Relaxed structures: In4Bi3Sb

In In4Bi3Sb, every In atom was replaced by Al, Ga or Tl. Each began in the structure of In4Bi3Sb, and the atoms and the lattice relaxed within its symmetry.

In4Bi3Sb (I4mm), relaxed in LDA (GPAW):
{"group": "I4mm", "cell": {"a": 6.787, "c": 9.704}, "sites": [["Bi", "2a", 0, 0, 0.446], ["Bi", "4b", 0, 0.5, 0.0563], ["In", "8c", 0.2495, 0.2495, 0.7513], ["Sb", "2a", 0, 0, 0.9363]]}

In4Bi3Sb (I4mm), relaxed in MS-B86bl (VASP):
{"group": "I4mm", "cell": {"a": 6.899, "c": 10.012}, "sites": [["Bi", "2a", 0, 0, 0.4435], ["Bi", "4b", 0, 0.5, 0.0575], ["In", "8c", 0.2481, 0.2481, 0.7512], ["Sb", "2a", 0, 0, 0.9368]]}

In4Bi3Sb (I4mm), relaxed in HISS (our DFT code) (doubtful: it relaxed to a cell whose proportions differ from the given one's by over 8%):
{"group": "I4mm", "cell": {"a": 6.803, "c": 10.554}, "sites": [["Bi", "2a", 0, 0, 0.43], ["Bi", "4b", 0, 0.5, 0.0737], ["In", "8c", 0.2499, 0.2499, 0.2511], ["Sb", "2a", 0, 0, 0.9181]]}

In4Bi3Sb (I4mm), relaxed in HSE06 (our DFT code):
{"group": "I4mm", "cell": {"a": 6.871, "c": 10.291}, "sites": [["Bi", "2a", 0, 0, 0.4363], ["Bi", "4b", 0, 0.5, 0.0672], ["In", "8c", 0.25, 0.25, 0.2511], ["Sb", "2a", 0, 0, 0.9248]]}

Al4Bi3Sb (I4mm), relaxed in r2SCAN (our DFT code) (doubtful: it relaxed to a cell whose proportions differ from the given one's by over 8%):
{"group": "I4mm", "cell": {"a": 6.032, "c": 13.373}, "sites": [["Al", "8c", 0.25, 0.25, 0.251], ["Bi", "2a", 0, 0, 0.3921], ["Bi", "4b", 0, 0.5, 0.111], ["Sb", "2a", 0, 0, 0.8818]]}

Al4Bi3Sb (I4mm), relaxed in MS-B86bl (VASP) (doubtful: it relaxed to a cell whose proportions differ from the given one's by over 8%):
{"group": "I4mm", "cell": {"a": 6.061, "c": 13.071}, "sites": [["Al", "8c", 0.2493, 0.2493, 0.251], ["Bi", "2a", 0, 0, 0.3976], ["Bi", "4b", 0, 0.5, 0.1062], ["Sb", "2a", 0, 0, 0.8859]]}

Al4Bi3Sb (I4mm), relaxed in HSE06 (our DFT code) (doubtful: it relaxed to a cell whose proportions differ from the given one's by over 8%):
{"group": "I4mm", "cell": {"a": 6.012, "c": 13.677}, "sites": [["Al", "8c", 0.2499, 0.2499, 0.251], ["Bi", "2a", 0, 0, 0.3887], ["Bi", "4b", 0, 0.5, 0.1142], ["Sb", "2a", 0, 0, 0.8788]]}

Ga4Bi3Sb (I4mm), relaxed in PBEsol (our DFT code):
{"group": "I4mm", "cell": {"a": 6.532, "c": 9.483}, "sites": [["Bi", "2a", 0, 0, 0.4383], ["Bi", "4b", 0, 0.5, 0.063], ["Ga", "8c", 0.2481, 0.2481, 0.7515], ["Sb", "2a", 0, 0, 0.9296]]}

Ga4Bi3Sb (I4mm), relaxed in MS-B86bl (VASP):
{"group": "I4mm", "cell": {"a": 6.565, "c": 9.626}, "sites": [["Bi", "2a", 0, 0, 0.4397], ["Bi", "4b", 0, 0.5, 0.0645], ["Ga", "8c", 0.2497, 0.2497, 0.7507], ["Sb", "2a", 0, 0, 0.9284]]}

Tl4Bi3Sb (I4/mmm), relaxed in LDA (GPAW):
{"group": "I4/mmm", "cell": {"a": 6.594, "c": 10.474}, "sites": [["Bi", "2b", 0, 0, 0.5], ["Bi", "4c", 0, 0.5, 0], ["Sb", "2a", 0, 0, 0], ["Tl", "8f", 0.25, 0.25, 0.25]]}

Tl4Bi3Sb (I4/mmm), relaxed in r2SCAN (our DFT code):
{"group": "I4/mmm", "cell": {"a": 6.774, "c": 10.888}, "sites": [["Bi", "2b", 0, 0, 0.5], ["Bi", "4c", 0, 0.5, 0], ["Sb", "2a", 0, 0, 0], ["Tl", "8f", 0.25, 0.25, 0.25]]}

Tl4Bi3Sb (I4/mmm), relaxed in MS-B86bl (VASP):
{"group": "I4/mmm", "cell": {"a": 6.737, "c": 10.747}, "sites": [["Bi", "2b", 0, 0, 0.5], ["Bi", "4c", 0, 0.5, 0], ["Sb", "2a", 0, 0, 0], ["Tl", "8f", 0.25, 0.25, 0.25]]}

Tl4Bi3Sb (I4/mmm), relaxed in HSE06 (our DFT code):
{"group": "I4/mmm", "cell": {"a": 6.632, "c": 11.308}, "sites": [["Bi", "2b", 0, 0, 0.5], ["Bi", "4c", 0, 0.5, 0], ["Sb", "2a", 0, 0, 0], ["Tl", "8f", 0.25, 0.25, 0.25]]}

Ga4Bi3Sb (I4mm), held on the lattice of In4Bi3Sb, relaxed in PBEsol (our DFT code):
{"group": "I4mm", "cell": {"a": 6.877, "c": 9.759}, "sites": [["Bi", "2a", 0, 0, 0.4282], ["Bi", "4b", 0, 0.5, 0.074], ["Ga", "8c", 0.2477, 0.2477, 0.7517], ["Sb", "2a", 0, 0, 0.9168]]}

Ga4Bi3Sb (I4mm), held on the lattice of In4Bi3Sb, relaxed in r2SCAN (our DFT code) (doubtful: it relaxed to a cell whose proportions differ from the given one's by over 8%):
{"group": "I4mm", "cell": {"a": 6.832, "c": 10.721}, "sites": [["Bi", "2a", 0, 0, 0.4083], ["Bi", "4b", 0, 0.5, 0.0955], ["Ga", "8c", 0.2487, 0.2487, 0.7516], ["Sb", "2a", 0, 0, 0.8945]]}

Ga4Bi3Sb (I4mm), held on the lattice of In4Bi3Sb, relaxed in MS-B86bl (VASP):
{"group": "I4mm", "cell": {"a": 6.897, "c": 10.02}, "sites": [["Bi", "2a", 0, 0, 0.4227], ["Bi", "4b", 0, 0.5, 0.0783], ["Ga", "8c", 0.2443, 0.2443, 0.7509], ["Sb", "2a", 0, 0, 0.9171]]}

Ga4Bi3Sb (I4mm), held on the lattice of In4Bi3Sb, relaxed in HSE06 (our DFT code):
{"group": "I4mm", "cell": {"a": 6.87, "c": 10.291}, "sites": [["Bi", "2a", 0, 0, 0.4196], ["Bi", "4b", 0, 0.5, 0.084], ["Ga", "8c", 0.2485, 0.2485, 0.7515], ["Sb", "2a", 0, 0, 0.9064]]}
